Relaxed structures: AgCuGa2O4

Films of AgCuGa2O4 with (11-20) faces were cut to different thicknesses. Each has the bulk's composition, and bare surfaces. Indices refer to the conventional cell of the ordered crystal (P-6m2). The in-plane lattice was held at the bulk's, and all atoms relaxed.

AgCuGa2O4 (P-6m2), relaxed in PBEsol (VASP):
{"group": "P-6m2", "cell": {"a": 2.981, "c": 11.886}, "sites": [["Ag", "1c", "1/3", "2/3", 0], ["Cu", "1f", "2/3", "1/3", 0.5], ["Ga", "2g", 0, 0, 0.2597], ["O", "2h", "1/3", "2/3", 0.175], ["O", "2i", "2/3", "1/3", 0.3449]]}

The (11-20) surface of AgCuGa2O4 (P-6m2), 4.5 Å film, relaxed in PBEsol (VASP):
24
Lattice="11.8857 0 0 0 5.1649 0 0 0 15.9818" pbc="T T F"
Ag 0 1.113 6.533
O 2.106 1.063 6.452
O 9.78 1.063 6.452
O 4.089 4.095 6.471
O 7.797 4.095 6.471
Ga 3.086 2.582 6.633
Ga 8.8 2.582 6.633
Cu 5.943 4.004 6.63
Ga 3.087 0.001 7.991
Ga 8.799 0.001 7.991
O 4.138 1.604 7.991
Cu 5.943 1.641 7.991
O 7.747 1.604 7.991
Ag 0 3.636 7.991
O 2.029 3.567 7.991
O 9.857 3.567 7.991
Ga 3.086 2.582 9.349
Ga 8.8 2.582 9.349
Ag 0 1.113 9.449
Cu 5.943 4.004 9.352
O 2.106 1.063 9.53
O 9.78 1.063 9.53
O 4.089 4.095 9.511
O 7.797 4.095 9.511

The (11-20) surface of AgCuGa2O4 (P-6m2), 6.0 Å film, relaxed in PBEsol (VASP):
32
Lattice="11.8857 0 0 0 5.1649 0 0 0 17.4727" pbc="T T F"
O 2.115 1.076 6.402
O 9.771 1.076 6.402
O 4.097 4.073 6.414
O 7.788 4.073 6.414
Ag 0 1.101 6.519
Cu 5.943 3.989 6.596
Ga 3.089 2.58 6.781
Ga 8.796 2.58 6.781
Ga 3.094 5.163 7.719
Ga 8.791 5.163 7.719
Ag 0 3.618 8.005
O 2.043 3.581 8.016
O 9.843 3.581 8.016
O 4.114 1.604 8.066
Cu 5.943 1.624 8.141
O 7.772 1.604 8.066
Cu 5.943 4.206 9.332
O 4.114 4.187 9.407
O 7.772 4.187 9.407
Ag 0 1.035 9.468
O 2.043 0.998 9.457
O 9.843 0.998 9.457
Ga 3.094 2.58 9.753
Ga 8.791 2.58 9.753
Ga 3.089 5.162 10.692
Ga 8.796 5.162 10.692
Cu 5.943 1.407 10.876
Ag 0 3.684 10.953
O 4.097 1.49 11.058
O 7.788 1.49 11.058
O 2.115 3.659 11.071
O 9.771 3.659 11.071

The (11-20) surface of AgCuGa2O4 (P-6m2), 7.5 Å film, relaxed in PBEsol (VASP):
40
Lattice="11.8857 0 0 0 5.1649 0 0 0 18.9635" pbc="T T F"
O 2.117 1.048 6.437
O 9.769 1.048 6.437
Ag 0 1.071 6.538
O 4.094 4.104 6.46
O 7.792 4.104 6.46
Cu 5.943 4.013 6.633
Ga 3.097 2.577 6.678
Ga 8.788 2.577 6.678
Ga 3.09 0.002 7.887
Ga 8.796 0.002 7.887
O 4.122 1.657 8.026
O 7.764 1.657 8.026
O 2.047 3.517 7.998
O 9.838 3.517 7.998
Ag 0 3.55 8.01
Cu 5.943 1.692 8.117
Ag 0 0.939 9.482
O 2.088 0.892 9.482
O 9.798 0.892 9.482
Ga 3.066 2.589 9.482
Ga 8.82 2.589 9.482
Cu 5.943 4.246 9.482
O 4.08 4.274 9.482
O 7.806 4.274 9.482
Cu 5.943 1.692 10.846
O 4.122 1.657 10.937
O 7.764 1.657 10.937
O 2.047 3.517 10.966
O 9.838 3.517 10.966
Ag 0 3.55 10.953
Ga 3.09 0.002 11.076
Ga 8.796 0.002 11.076
Ga 3.097 2.577 12.285
Ga 8.788 2.577 12.285
Cu 5.943 4.013 12.33
Ag 0 1.071 12.425
O 2.117 1.048 12.526
O 9.769 1.048 12.526
O 4.094 4.104 12.503
O 7.792 4.104 12.503
